Cubic Tb3YN4 from first principles

This crystal was derived from TbSe (Fm-3m) by replacing 25% of the Tb by Y in an ordered pattern, then replacing Se by N.

How was it computed?
PBEsol: plane-wave DFT (VASP), gave the structure
SevenNet-0: machine-learned potential, relaxed for itself

Computing times, on virtual CPUs of a shared Intel Xeon server
Method | k-points | One run
PBEsol (VASP) | 8×8×8 | 3.7 min on 16 CPUs
SevenNet-0 | n/a | under 1 s on 1 CPU
One run is the wall time to compute the 8-atom cell from scratch, at fixed geometry with those k-points, plus any analysis of its bands, orbitals and charges, which differs between methods.

PBEsol: Without U the 4f levels lie too near the Fermi level. The density of states is a broadened average over interpolated bands, and can be 20% or more from the value at the Fermi level itself. The spins were started parallel, and another order may lie lower.

What does the calculation predict?
Formation energy (eV/atom): PBEsol gives −1.847, SevenNet-0 gives −1.711
Spin moment per atom (μB): PBEsol gives 2.28
Volume per atom (Å³): PBEsol gives 14.14, SevenNet-0 gives 15.05
Bulk modulus (GPa): SevenNet-0 gives 153
Density of states at E_F (states/eV per atom): PBEsol gives 1.55

It has no band gap in PBEsol, and the states at the Fermi level are mainly Tb f. Local-orbital LDA in the program PySCF disagrees on the density of states at E_F, giving 0.77 states/eV per atom.

What is known of its stability?
At 0 K, SevenNet-0 finds no imaginary vibration in a supercell of 64 atoms.

Where are the atoms?
The crystal is cubic (Pm-3m). Its primitive cell in extended XYZ format, in Å:
8
Lattice="0 0 4.836 4.836 0 0 0 4.836 0" pbc="T T T"
N 0 0 0
N 2.418 2.418 0
N 0 2.418 2.418
N 2.418 0 2.418
Y 2.418 2.418 2.418
Tb 0 0 2.418
Tb 2.418 0 0
Tb 0 2.418 0